Crystal record: AuCu3Al2 (I41/amd)

The starting structure is a calculated one from the Alexandria database (agm005662216).

Our DFT code relaxed the cell in r2SCAN, with our DFT code's soft PAW datasets, plane waves to 500 eV, Gaussian smearing of 0.1 eV. A copy was also relaxed with PBEsol (our DFT code) and the machine-learned potential PET-OMat-S.

Computing times, on virtual CPUs of a shared AMD EPYC server
Method | k-points | One run
r2SCAN (our DFT code) | 9×9×9 | 2.5 min on 1 CPU
r2SCAN (VASP) | 9×9×9 | not given
PBEsol (our DFT code) | 9×9×9 | 1.9 min on 2 CPUs
r2SCAN+rVV10 (our DFT code) | 9×9×9 | 81 s on 1 CPU
HSE06 (our DFT code) | 9×9×9 | 84 s on 16 CPUs
HSE12s (our DFT code) | 9×9×9 | 93 s on 16 CPUs
PET-OMat-S | n/a | under 1 s on 1 CPU
One run is the wall time to compute the 12-atom cell from scratch, at fixed geometry with those k-points, plus any analysis of its bands, orbitals and charges, which differs between methods.

The density of states is a broadened average over interpolated bands, and can be 20% or more from the value at the Fermi level itself.

The crystal is tetragonal (I41/amd). Its primitive cell in extended XYZ format, in Å:
12
Lattice="0 -3.7377 0 -3.7377 0 0 -1.8688 -1.8688 -11.5241" pbc="T T T"
Al -3.738 -3.738 -3.893
Al -1.869 -3.738 -1.869
Al -1.869 -3.738 -9.655
Al -1.869 -1.869 -7.631
Cu -3.738 -1.869 -5.762
Cu -1.869 -1.869 0
Cu -3.738 -3.738 -7.796
Cu -3.738 -1.869 -9.49
Cu -3.738 -1.869 -2.034
Cu -1.869 -1.869 -3.728
Au 0 0 0
Au -1.869 -3.738 -5.762

Property | r2SCAN | PBEsol | PET-OMat-S
Formation energy (eV/atom) | −0.244 | −0.255 | −0.238
Volume per atom (Å³) | 13.42 | 13.29 | 13.78
Bulk modulus (GPa) | n/a | 149 | 125
Density of states within 0.4 eV of E_F (states/eV per atom) | 0.22 | 0.22 | n/a
Shear modulus (GPa) | n/a | 60 | 36
Highest phonon at Γ (cm⁻¹) | n/a | 333 | 308

It has no band gap in r2SCAN. It has none in HSE06 or HSE12s either.

At 0 K, PBEsol finds no imaginary vibration at the zone centre.